Relaxed structures: Ga3Bi

In Ga3Bi, one Ga atom in 24 (next to 4 Bi and 4 Ga) was replaced by Si or Ge. All runs used one cell of 32 atoms, in which the atoms and the lattice relaxed.

Ga3Bi (P4mm), relaxed in PBEsol (GPAW):
{"group": "P4mm", "cell": {"a": 4.016, "c": 5.421}, "sites": [["Bi", "1b", 0.5, 0.5, 0.2158], ["Ga", "1a", 0, 0, 0.0129], ["Ga", "2c", 0, 0.5, 0.649]]}

Ga3Bi (P4mm), relaxed in LDA (our DFT code):
{"group": "P4mm", "cell": {"a": 3.954, "c": 5.406}, "sites": [["Bi", "1b", 0.5, 0.5, 0.2232], ["Ga", "1a", 0, 0, 0.0016], ["Ga", "2c", 0, 0.5, 0.651]]}

Ga3Bi (P4mm), relaxed in HSE03 (our DFT code):
{"group": "P4mm", "cell": {"a": 4.059, "c": 5.496}, "sites": [["Bi", "1b", 0.5, 0.5, 0.221], ["Ga", "1a", 0, 0, 0.0097], ["Ga", "2c", 0, 0.5, 0.648]]}

Si substituting for Ga (next to 4 Bi and 4 Ga) in Ga3Bi (P4mm), 1 in 24, relaxed in PBEsol (GPAW):
{"group": "I4mm", "cell": {"a": 11.343, "c": 10.842}, "sites": [["Bi", "8d", 0, 0.2448, 0.1087], ["Bi", "8d", 0, 0.2478, 0.612], ["Ga", "2a", 0, 0, 0.5005], ["Ga", "4b", 0, 0.5, 0.0138], ["Ga", "8c", 0.126, 0.126, 0.323], ["Ga", "8c", 0.1286, 0.1286, 0.8241], ["Ga", "8c", 0.2495, 0.2495, 0.5064], ["Ga", "16e", 0.1228, 0.3757, 0.3257], ["Si", "2a", 0, 0, 0.977]]}

Si substituting for Ga (next to 4 Bi and 4 Ga) in Ga3Bi (P4mm), 1 in 24, relaxed in LDA (our DFT code):
{"group": "I4mm", "cell": {"a": 11.144, "c": 10.866}, "sites": [["Bi", "8d", 0, 0.2463, 0.1132], ["Bi", "8d", 0, 0.2478, 0.6164], ["Ga", "2a", 0, 0, 0.497], ["Ga", "4b", 0, 0.5, 0.0036], ["Ga", "8c", 0.1254, 0.1254, 0.3244], ["Ga", "8c", 0.1281, 0.1281, 0.8255], ["Ga", "8c", 0.2494, 0.2494, 0.4999], ["Ga", "16e", 0.1234, 0.3753, 0.3263], ["Si", "2a", 0, 0, 0.9747]]}

Si substituting for Ga (next to 4 Bi and 4 Ga) in Ga3Bi (P4mm), 1 in 24, relaxed in r2SCAN (our DFT code) (doubtful: it relaxed to a cell whose proportions differ from the given one's by over 8%):
{"group": "I4mm", "cell": {"a": 11.187, "c": 11.584}, "sites": [["Bi", "8d", 0, 0.2433, 0.6336], ["Bi", "8d", 0, 0.254, 0.1316], ["Ga", "2a", 0, 0, 0.4817], ["Ga", "4b", 0, 0.5, 0.4848], ["Ga", "8c", 0.1249, 0.1249, 0.3205], ["Ga", "8c", 0.1278, 0.1278, 0.8269], ["Ga", "8c", 0.2467, 0.2467, 0.4859], ["Ga", "16e", 0.1246, 0.3751, 0.8251], ["Si", "2a", 0, 0, 0.961]]}

Si substituting for Ga (next to 4 Bi and 4 Ga) in Ga3Bi (P4mm), 1 in 24, relaxed in HSE06 (our DFT code):
{"group": "I4mm", "cell": {"a": 11.431, "c": 11.011}, "sites": [["Bi", "8d", 0, 0.2456, 0.114], ["Bi", "8d", 0, 0.2465, 0.6168], ["Ga", "2a", 0, 0, 0.4989], ["Ga", "4b", 0, 0.5, 0.0098], ["Ga", "8c", 0.1256, 0.1256, 0.3228], ["Ga", "8c", 0.1284, 0.1284, 0.8238], ["Ga", "8c", 0.2497, 0.2497, 0.5027], ["Ga", "16e", 0.1231, 0.3759, 0.3249], ["Si", "2a", 0, 0, 0.9689]]}

Si substituting for Ga (next to 4 Bi and 4 Ga) in Ga3Bi (P4mm), 1 in 24, relaxed in HSE03 (our DFT code):
{"group": "I4mm", "cell": {"a": 11.45, "c": 11.017}, "sites": [["Bi", "8d", 0, 0.2453, 0.1133], ["Bi", "8d", 0, 0.2467, 0.6164], ["Ga", "2a", 0, 0, 0.4993], ["Ga", "4b", 0, 0.5, 0.0102], ["Ga", "8c", 0.1256, 0.1256, 0.3229], ["Ga", "8c", 0.1284, 0.1284, 0.8239], ["Ga", "8c", 0.2496, 0.2496, 0.5032], ["Ga", "16e", 0.123, 0.3758, 0.3249], ["Si", "2a", 0, 0, 0.9694]]}

Ge substituting for Ga (next to 4 Bi and 4 Ga) in Ga3Bi (P4mm), 1 in 24, relaxed in PBEsol (GPAW):
{"group": "I4mm", "cell": {"a": 11.363, "c": 10.86}, "sites": [["Bi", "8d", 0, 0.2483, 0.6101], ["Bi", "8d", 0, 0.2505, 0.1122], ["Ga", "2a", 0, 0, 0.5023], ["Ga", "4b", 0, 0.5, 0.0088], ["Ga", "8c", 0.1258, 0.1258, 0.3239], ["Ga", "8c", 0.1279, 0.1279, 0.8211], ["Ga", "8c", 0.2488, 0.2488, 0.0059], ["Ga", "16e", 0.124, 0.3755, 0.826], ["Ge", "2a", 0, 0, 0.9862]]}

Ge substituting for Ga (next to 4 Bi and 4 Ga) in Ga3Bi (P4mm), 1 in 24, relaxed in LDA (our DFT code):
{"group": "I4mm", "cell": {"a": 11.164, "c": 10.878}, "sites": [["Bi", "8d", 0, 0.2477, 0.6145], ["Bi", "8d", 0, 0.2521, 0.1163], ["Ga", "2a", 0, 0, 0.4969], ["Ga", "4b", 0, 0.5, 0.001], ["Ga", "8c", 0.1256, 0.1256, 0.3248], ["Ga", "8c", 0.1275, 0.1275, 0.8225], ["Ga", "8c", 0.2487, 0.2487, 0.9996], ["Ga", "16e", 0.1241, 0.3751, 0.8267], ["Ge", "2a", 0, 0, 0.9838]]}

Ge substituting for Ga (next to 4 Bi and 4 Ga) in Ga3Bi (P4mm), 1 in 24, relaxed in r2SCAN (our DFT code) (doubtful: it relaxed to a cell whose proportions differ from the given one's by over 8%):
{"group": "I4mm", "cell": {"a": 11.198, "c": 11.637}, "sites": [["Bi", "8d", 0, 0.2425, 0.6336], ["Bi", "8d", 0, 0.261, 0.1334], ["Ga", "2a", 0, 0, 0.4781], ["Ga", "4b", 0, 0.5, 0.4843], ["Ga", "8c", 0.1252, 0.1252, 0.3183], ["Ga", "8c", 0.128, 0.128, 0.8252], ["Ga", "8c", 0.2465, 0.2465, 0.4851], ["Ga", "16e", 0.124, 0.3743, 0.8263], ["Ge", "2a", 0, 0, 0.9682]]}

Ge substituting for Ga (next to 4 Bi and 4 Ga) in Ga3Bi (P4mm), 1 in 24, relaxed in HSE06 (our DFT code):
{"group": "I4mm", "cell": {"a": 11.449, "c": 11.037}, "sites": [["Bi", "8d", 0, 0.2471, 0.6153], ["Bi", "8d", 0, 0.2518, 0.1176], ["Ga", "2a", 0, 0, 0.501], ["Ga", "4b", 0, 0.5, 0.0052], ["Ga", "8c", 0.1255, 0.1255, 0.3233], ["Ga", "8c", 0.128, 0.128, 0.8201], ["Ga", "8c", 0.2487, 0.2487, 0.0022], ["Ga", "16e", 0.1237, 0.3752, 0.8255], ["Ge", "2a", 0, 0, 0.9783]]}

Ge substituting for Ga (next to 4 Bi and 4 Ga) in Ga3Bi (P4mm), 1 in 24, relaxed in HSE03 (our DFT code):
{"group": "I4mm", "cell": {"a": 11.467, "c": 11.046}, "sites": [["Bi", "8d", 0, 0.2473, 0.6148], ["Bi", "8d", 0, 0.2516, 0.1169], ["Ga", "2a", 0, 0, 0.5013], ["Ga", "4b", 0, 0.5, 0.0057], ["Ga", "8c", 0.1255, 0.1255, 0.3234], ["Ga", "8c", 0.128, 0.128, 0.8203], ["Ga", "8c", 0.2487, 0.2487, 0.0026], ["Ga", "16e", 0.1237, 0.3753, 0.8255], ["Ge", "2a", 0, 0, 0.9789]]}
